Relaxed structures: Al2CO

In Al2CO, every Al atom was replaced by Sc, Ga or In. Each began in the structure of Al2CO, and the atoms and the lattice relaxed within its symmetry.

Ga2CO (P-6m2), unstable to distortion according to a learned potential, relaxed in PBE (VASP):
{"group": "P-6m2", "cell": {"a": 3.528, "c": 4.47}, "sites": [["C", "1e", "2/3", "1/3", 0], ["Ga", "1a", 0, 0, 0], ["Ga", "1f", "2/3", "1/3", 0.5], ["O", "1b", 0, 0, 0.5]]}

In2CO (P-6m2), relaxed in PBE (VASP):
{"group": "P-6m2", "cell": {"a": 3.917, "c": 4.802}, "sites": [["C", "1e", "2/3", "1/3", 0], ["In", "1a", 0, 0, 0], ["In", "1f", "2/3", "1/3", 0.5], ["O", "1b", 0, 0, 0.5]]}

Ga2CO (P-6m2), held on the lattice of Al2CO, relaxed in PBE (VASP):
{"group": "P-6m2", "cell": {"a": 3.474, "c": 4.092}, "sites": [["C", "1e", "2/3", "1/3", 0], ["Ga", "1a", 0, 0, 0], ["Ga", "1f", "2/3", "1/3", 0.5], ["O", "1b", 0, 0, 0.5]]}
